Relaxed structures: Sr3PtSn3

In Sr3PtSn3, one Sr atom in 12 (15-fold site) was replaced by Na, Ca or La. All runs used one cell of 28 atoms, in which the atoms and the lattice relaxed.

Sr3PtSn3 (P-1), relaxed in r2SCAN (our DFT code):
{"group": "P-1", "cell": {"a": 4.82, "b": 6.388, "c": 15.101, "alpha": 84.65, "beta": 80.84, "gamma": 67.89}, "sites": [["Pt", "2i", 0.2546, 0.0983, 0.3927], ["Sn", "2i", 0.3418, 0.778, 0.5378], ["Sn", "2i", 0.389, 0.145, 0.0781], ["Sn", "2i", 0.4588, 0.8409, 0.2407], ["Sr", "2i", 0.0266, 0.3332, 0.6142], ["Sr", "2i", 0.0994, 0.7201, 0.0807], ["Sr", "2i", 0.2435, 0.7498, 0.7625]]}

Sr3PtSn3 (P-1), relaxed in PBEsol (our DFT code):
{"group": "P-1", "cell": {"a": 4.77, "b": 6.312, "c": 14.947, "alpha": 84.67, "beta": 80.85, "gamma": 67.87}, "sites": [["Pt", "2i", 0.2543, 0.0994, 0.3924], ["Sn", "2i", 0.3435, 0.775, 0.5371], ["Sn", "2i", 0.3882, 0.1468, 0.0781], ["Sn", "2i", 0.4588, 0.8405, 0.2409], ["Sr", "2i", 0.0266, 0.3333, 0.6145], ["Sr", "2i", 0.0993, 0.72, 0.0809], ["Sr", "2i", 0.2443, 0.7486, 0.7622]]}

Sr3PtSn3 (P-1), relaxed in HSE06 (our DFT code):
{"group": "P-1", "cell": {"a": 4.83, "b": 6.387, "c": 15.054, "alpha": 84.7, "beta": 80.8, "gamma": 67.86}, "sites": [["Pt", "2i", 0.2536, 0.0992, 0.3938], ["Sn", "2i", 0.3426, 0.7762, 0.5379], ["Sn", "2i", 0.3895, 0.1443, 0.0781], ["Sn", "2i", 0.4574, 0.8433, 0.2412], ["Sr", "2i", 0.0271, 0.3322, 0.6144], ["Sr", "2i", 0.0993, 0.7199, 0.0809], ["Sr", "2i", 0.2441, 0.7477, 0.7631]]}

Sr3PtSn3 (P-1), relaxed in rev-vdW-DF2 (CP2K):
{"group": "P-1", "cell": {"a": 4.853, "b": 6.404, "c": 15.264, "alpha": 84.64, "beta": 80.87, "gamma": 67.8}, "sites": [["Pt", "2i", 0.2522, 0.104, 0.3909], ["Sn", "2i", 0.346, 0.771, 0.5367], ["Sn", "2i", 0.3856, 0.1518, 0.0779], ["Sn", "2i", 0.4619, 0.8352, 0.2404], ["Sr", "2i", 0.0273, 0.3312, 0.6146], ["Sr", "2i", 0.0986, 0.7212, 0.0809], ["Sr", "2i", 0.2438, 0.7506, 0.761]]}

Na substituting for Sr (15-fold site) in Sr3PtSn3 (P-1), 1 in 12, relaxed in r2SCAN (our DFT code):
28
Lattice="-5.921 2.4031 0.0056 5.9187 7.2037 0.001 -0.5277 -2.4119 -14.834" pbc="T T T"
Sn 0.382 -0.015 -13.651
Sn 0.366 4.793 -13.659
Sr -2.14 2.382 -13.612
Sr 3.775 4.798 -13.626
Sr 1.106 2.428 -11.296
Sr 1.097 7.151 -11.266
Sn -1.329 -0.036 -11.23
Sn -1.361 4.816 -11.232
Sr -2.307 2.391 -9.11
Na 3.63 4.798 -9.144
Pt 0.275 0.001 -9.013
Pt 0.211 4.783 -8.982
Sn 1.034 2.397 -7.975
Sn 0.954 7.195 -7.973
Sn -1.561 -0.039 -6.899
Sn -1.578 4.845 -6.878
Pt -0.797 2.404 -5.845
Sr 1.808 4.812 -5.776
Pt -0.793 7.207 -5.787
Sr -4.136 2.389 -5.726
Sn 0.813 2.409 -3.595
Sn 0.824 7.198 -3.561
Sr -1.61 4.804 -3.526
Sr 4.314 7.205 -3.538
Sr -4.304 2.41 -1.188
Sn -0.894 2.403 -1.158
Sr 1.616 4.797 -1.185
Sn -0.9 7.208 -1.15

Na substituting for Sr (15-fold site) in Sr3PtSn3 (P-1), 1 in 12, relaxed in PBEsol (our DFT code):
28
Lattice="-5.8518 2.3761 0.0045 5.8502 7.1244 0.0013 -0.5238 -2.3841 -14.6922" pbc="T T T"
Sn 0.385 -0.017 -13.522
Sr -2.118 2.358 -13.48
Sn 0.369 4.744 -13.53
Sr 3.727 4.747 -13.499
Sr 1.095 2.401 -11.184
Sr 1.09 7.075 -11.155
Sn -1.32 -0.036 -11.123
Sn -1.351 4.768 -11.123
Na 3.563 4.748 -9.063
Sr -2.28 2.366 -9.029
Pt 0.282 0 -8.935
Pt 0.221 4.732 -8.904
Sn 1.038 2.371 -7.887
Sn 0.973 7.114 -7.884
Sn -1.563 -0.038 -6.844
Sn -1.58 4.791 -6.823
Pt -0.795 2.378 -5.785
Sr -4.087 2.362 -5.667
Sr 1.782 4.757 -5.706
Pt -0.79 7.127 -5.726
Sn 0.808 2.381 -3.56
Sr -1.597 4.75 -3.498
Sn 0.822 7.118 -3.527
Sr 4.26 7.126 -3.511
Sr -4.25 2.382 -1.181
Sr 1.6 4.743 -1.173
Sn -0.891 2.376 -1.147
Sn -0.897 7.128 -1.14

Na substituting for Sr (15-fold site) in Sr3PtSn3 (P-1), 1 in 12, relaxed in HSE06 (our DFT code):
28
Lattice="-5.924 2.4085 0.0093 5.92 7.2158 -0.0014 -0.519 -2.4182 -14.7771" pbc="T T T"
Sn 0.382 -0.02 -13.597
Sr -2.138 2.384 -13.557
Sn 0.365 4.799 -13.604
Sr 3.778 4.804 -13.575
Sr 1.124 2.431 -11.263
Sn -1.313 -0.04 -11.179
Sn -1.346 4.824 -11.178
Sr 1.117 7.16 -11.23
Sr -2.294 2.394 -9.078
Na 3.624 4.807 -9.113
Pt 0.288 -0.002 -8.967
Pt 0.228 4.789 -8.932
Sn 1.056 2.398 -7.945
Sn 0.965 7.208 -7.94
Sn -1.561 -0.041 -6.871
Sn -1.585 4.857 -6.851
Pt -0.79 2.413 -5.841
Pt -0.801 7.221 -5.777
Sr -4.133 2.391 -5.698
Sr 1.806 4.822 -5.746
Sn 0.802 2.412 -3.59
Sn 0.811 7.212 -3.555
Sr -1.622 4.814 -3.501
Sr 4.304 7.216 -3.518
Sr -4.304 2.415 -1.182
Sn -0.89 2.407 -1.154
Sr 1.618 4.805 -1.183
Sn -0.896 7.222 -1.144

Ca substituting for Sr (15-fold site) in Sr3PtSn3 (P-1), 1 in 12, relaxed in r2SCAN (our DFT code):
28
Lattice="-5.886 2.4052 0.0033 5.8916 7.229 -0.0013 -0.5293 -2.4121 -14.8343" pbc="T T T"
Sn 0.364 -0.012 -13.657
Sn 0.353 4.818 -13.666
Sr -2.134 2.404 -13.612
Sr 3.748 4.819 -13.622
Sr -4.798 -0.03 -11.297
Sr 1.077 2.427 -11.306
Sn -1.344 -0.032 -11.227
Sn -1.347 4.846 -11.217
Sr -2.279 2.408 -9.114
Ca 3.7 4.821 -9.089
Pt 0.262 -0.021 -8.995
Pt 0.312 4.826 -8.996
Sn 1.059 2.407 -7.992
Sn 1.08 7.218 -7.979
Sn -1.593 -0.014 -6.88
Sn -1.567 4.832 -6.893
Pt -0.794 2.412 -5.856
Pt -0.801 7.224 -5.855
Sr -4.143 2.408 -5.726
Sr 1.761 4.809 -5.74
Sn 0.798 2.408 -3.579
Sn 0.799 7.223 -3.584
Sr -1.605 4.815 -3.537
Sr 4.279 7.233 -3.535
Sr -4.294 2.405 -1.195
Sn -0.906 2.411 -1.154
Sr 1.591 4.817 -1.192
Sn -0.911 7.229 -1.158

Ca substituting for Sr (15-fold site) in Sr3PtSn3 (P-1), 1 in 12, relaxed in PBEsol (our DFT code):
28
Lattice="-5.8201 2.3787 0.0022 5.8263 7.1509 0.0001 -0.5266 -2.3863 -14.6878" pbc="T T T"
Sn 0.366 -0.014 -13.524
Sr -2.115 2.378 -13.474
Sn 0.354 4.767 -13.532
Sr 3.699 4.767 -13.486
Sr -4.742 -0.029 -11.181
Sr 1.067 2.4 -11.19
Sn -1.337 -0.034 -11.117
Sn -1.34 4.796 -11.104
Sr -2.255 2.38 -9.03
Ca 3.645 4.77 -9.001
Pt 0.265 -0.019 -8.915
Pt 0.315 4.772 -8.917
Sn 1.063 2.379 -7.903
Sn 1.081 7.14 -7.887
Sn -1.588 -0.011 -6.822
Sn -1.563 4.777 -6.837
Pt -0.789 2.386 -5.79
Pt -0.795 7.145 -5.789
Sr -4.094 2.381 -5.665
Sr 1.742 4.756 -5.675
Sn 0.794 2.381 -3.543
Sr -1.593 4.762 -3.508
Sn 0.795 7.144 -3.549
Sr 4.225 7.154 -3.505
Sr -4.245 2.378 -1.187
Sr 1.574 4.764 -1.18
Sn -0.906 2.385 -1.141
Sn -0.91 7.15 -1.146

Ca substituting for Sr (15-fold site) in Sr3PtSn3 (P-1), 1 in 12, relaxed in HSE06 (our DFT code):
28
Lattice="-5.8861 2.409 0.0055 5.8925 7.2425 -0.003 -0.5243 -2.4171 -14.7914" pbc="T T T"
Sn 0.364 -0.014 -13.618
Sr -2.132 2.407 -13.571
Sn 0.353 4.826 -13.627
Sr 3.75 4.828 -13.583
Sr -4.785 -0.032 -11.271
Sr 1.092 2.431 -11.283
Sn -1.329 -0.031 -11.19
Sn -1.332 4.853 -11.18
Sr -2.271 2.412 -9.092
Ca 3.704 4.83 -9.066
Pt 0.268 -0.022 -8.958
Pt 0.318 4.835 -8.958
Sn 1.07 2.41 -7.971
Sn 1.096 7.231 -7.956
Sn -1.6 -0.011 -6.857
Sn -1.572 4.837 -6.868
Pt -0.802 7.237 -5.851
Pt -0.793 2.416 -5.849
Sr -4.146 2.412 -5.704
Sr 1.759 4.817 -5.718
Sn 0.789 2.412 -3.574
Sn 0.79 7.236 -3.581
Sr -1.614 4.824 -3.516
Sr 4.271 7.247 -3.517
Sr -4.29 2.409 -1.192
Sr 1.595 4.826 -1.19
Sn -0.905 7.243 -1.155
Sn -0.9 2.416 -1.15

Ca substituting for Sr (15-fold site) in Sr3PtSn3 (P-1), 1 in 12, relaxed in rev-vdW-DF2 (CP2K):
28
Lattice="-5.9054 2.4203 -0.0022 5.9101 7.2723 0.0033 -0.5444 -2.425 -15.0021" pbc="T T T"
Sn 0.389 -0.009 -13.814
Sr -2.149 2.423 -13.764
Sn 0.379 4.85 -13.822
Sr 3.751 4.849 -13.773
Sr -4.834 -0.026 -11.405
Sn -1.397 -0.033 -11.362
Sr 1.066 2.442 -11.413
Sn -1.397 4.88 -11.345
Sr -2.283 2.418 -9.223
Ca 3.684 4.854 -9.197
Pt 0.282 -0.017 -9.131
Pt 0.349 4.854 -9.132
Sn 1.093 2.42 -8.067
Sn 1.097 7.265 -8.052
Sn -1.63 -0.017 -6.974
Sn -1.61 4.863 -6.995
Pt -0.831 2.427 -5.891
Pt -0.836 7.264 -5.886
Sr -4.167 2.423 -5.79
Sr 1.75 4.84 -5.798
Sn 0.836 2.423 -3.611
Sr -1.608 4.845 -3.604
Sn 0.836 7.267 -3.616
Sr 4.296 7.277 -3.594
Sr -4.313 2.421 -1.214
Sn -0.948 2.427 -1.165
Sr 1.591 4.846 -1.206
Sn -0.952 7.271 -1.169

La substituting for Sr (15-fold site) in Sr3PtSn3 (P-1), 1 in 12, relaxed in r2SCAN (our DFT code):
28
Lattice="-5.8841 2.4161 0.0093 5.8874 7.2561 -0.0102 -0.5114 -2.4167 -14.8547" pbc="T T T"
Sn 0.377 -0.005 -13.69
Sn 0.379 4.843 -13.688
Sr 3.771 4.836 -13.651
Sr -2.112 2.424 -13.64
Sr -4.781 0.009 -11.328
Sr 1.086 2.409 -11.329
Sn -1.329 -0.023 -11.249
Sn -1.299 4.866 -11.231
Sr -2.255 2.419 -9.12
La 3.651 4.838 -9.093
Pt 0.28 -0.006 -9.001
Pt 0.425 4.841 -9.039
Sn 1.088 2.414 -8
Sn 1.087 7.257 -7.987
Sn -1.59 0.003 -6.878
Sn -1.558 4.836 -6.92
Pt -0.787 2.421 -5.874
Pt -0.806 7.252 -5.878
Sr -4.15 2.423 -5.721
Sr 1.728 4.83 -5.712
Sn 0.791 2.41 -3.574
Sr -1.607 4.832 -3.554
Sn 0.776 7.259 -3.584
Sr 4.268 7.262 -3.539
Sr -4.298 2.414 -1.189
Sn -0.914 2.422 -1.155
Sr 1.584 4.839 -1.198
Sn -0.916 7.253 -1.157

La substituting for Sr (15-fold site) in Sr3PtSn3 (P-1), 1 in 12, relaxed in PBEsol (our DFT code):
28
Lattice="-5.8156 2.3894 0.0083 5.8186 7.1755 -0.0087 -0.5079 -2.3908 -14.7026" pbc="T T T"
Sn 0.376 -0.005 -13.551
Sr -2.095 2.397 -13.497
Sn 0.377 4.787 -13.548
Sr 3.719 4.781 -13.506
Sr -4.723 0.009 -11.207
Sr 1.075 2.38 -11.207
Sn -1.321 -0.029 -11.131
Sn -1.295 4.816 -11.112
Sr -2.233 2.389 -9.034
Pt 0.421 4.785 -8.955
La 3.599 4.786 -9.001
Pt 0.279 -0.006 -8.913
Sn 1.094 2.386 -7.907
Sn 1.087 7.175 -7.896
Sn -1.543 4.781 -6.864
Sn -1.581 0.005 -6.816
Pt -0.78 2.395 -5.804
Pt -0.799 7.171 -5.81
Sr -4.096 2.395 -5.659
Sr 1.717 4.776 -5.649
Sn 0.771 7.179 -3.55
Sn 0.785 2.383 -3.54
Sr -1.595 4.778 -3.526
Sr 4.211 7.182 -3.504
Sr -4.249 2.386 -1.179
Sr 1.565 4.786 -1.188
Sn -0.915 2.397 -1.142
Sn -0.918 7.172 -1.144

La substituting for Sr (15-fold site) in Sr3PtSn3 (P-1), 1 in 12, relaxed in HSE06 (our DFT code):
28
Lattice="-5.8814 2.4181 0.0103 5.886 7.2654 -0.0107 -0.5092 -2.4206 -14.8037" pbc="T T T"
Sn 0.372 -0.007 -13.642
Sr -2.112 2.425 -13.587
Sn 0.375 4.848 -13.64
Sr 3.769 4.841 -13.597
Sr -4.767 0.007 -11.299
Sr 1.095 2.41 -11.301
Sn -1.318 -0.026 -11.197
Sn -1.289 4.872 -11.182
Sr -2.249 2.422 -9.092
La 3.67 4.844 -9.06
Pt 0.285 -0.007 -8.951
Pt 0.418 4.848 -8.993
Sn 1.104 2.422 -7.982
Sn 1.105 7.26 -7.964
Sn -1.604 0.002 -6.857
Sn -1.565 4.843 -6.898
Pt -0.785 2.422 -5.871
Pt -0.807 7.262 -5.873
Sr -4.156 2.426 -5.7
Sr 1.724 4.833 -5.687
Sn 0.783 2.411 -3.565
Sn 0.765 7.268 -3.578
Sr -1.613 4.835 -3.536
Sr 4.257 7.274 -3.52
Sr -4.292 2.415 -1.186
Sn -0.907 2.425 -1.15
Sr 1.587 4.845 -1.194
Sn -0.911 7.261 -1.152
